Crystal record: Y6MgZn3Ga2 (Cm)

This crystal was derived from Y3Zn2Ga (P-3m1) by replacing 25% of the Zn by Mg in an ordered pattern.

Method
We optimised the atoms and lattice with plane-wave r2SCAN, keeping the symmetry. For comparison we relaxed it with the hybrid HSE06 and PBEsol.

Computing times, on virtual CPUs of a shared AMD EPYC server
Method | k-points | One run
r2SCAN | 7×7×7 | 2.6 min on 2 CPUs
PBEsol | 7×7×7 | 2.8 min on 1 CPU
HSE06 | 7×7×7 | 94 s on 16 CPUs
One run is the wall time to compute the 12-atom cell from scratch, at fixed geometry with those k-points, plus any analysis of its bands, orbitals and charges, which differs between methods.

HSE06 tends to make a metal's bands too wide and its moments too large, so a GGA is often nearer to measurement. The density of states is a broadened average over interpolated bands, and can be 20% or more from the value at the Fermi level itself.

Structure
The crystal is monoclinic (Cm). Its primitive cell in POSCAR format:
Y6MgZn3Ga2
1.0
2.5324 4.3862 0
-5.0889 0.0139 6.2781
5.0706 -0.0033 6.2631
Mg Zn Ga Y
1 3 2 6
Direct
0.3335 0.7529 0.0858
0.3342 0.258 0.5897
0.6576 0.2309 0.9158
0.6754 0.7386 0.3878
0.0084 0.2607 0.2439
0.9907 0.7544 0.7731
0.0088 0.0175 0
0.9922 0.4988 0.5144
0.3429 0.5056 0.8197
0.3237 0.9946 0.3471
0.6546 0.48 0.1709
0.6779 0.0078 0.6519

Properties
Property | Method and value
Formation energy (eV/atom) | r2SCAN gives −0.466, HSE06 gives −0.470, PBEsol gives −0.423
Volume per atom (Å³) | r2SCAN gives 23.31, HSE06 gives 23.57, PBEsol gives 22.49
Bulk modulus (GPa) | r2SCAN gives 63, PBEsol gives 65
Density of states within 0.4 eV of E_F (states/eV per atom) | r2SCAN gives 0.66, HSE06 gives 0.54, PBEsol gives 0.78
Shear modulus (GPa) | r2SCAN gives 38, PBEsol gives 36

It has no band gap in r2SCAN, and the states at the Fermi level are mainly Y d. It has none in HSE06 either.

Stability
At 0 K, PBEsol finds no imaginary vibration at the zone centre. Its r2SCAN energy of mixing from Y3Zn2Ga and Y3Mg2Ga in the P-3m1 structure is −5 meV/atom.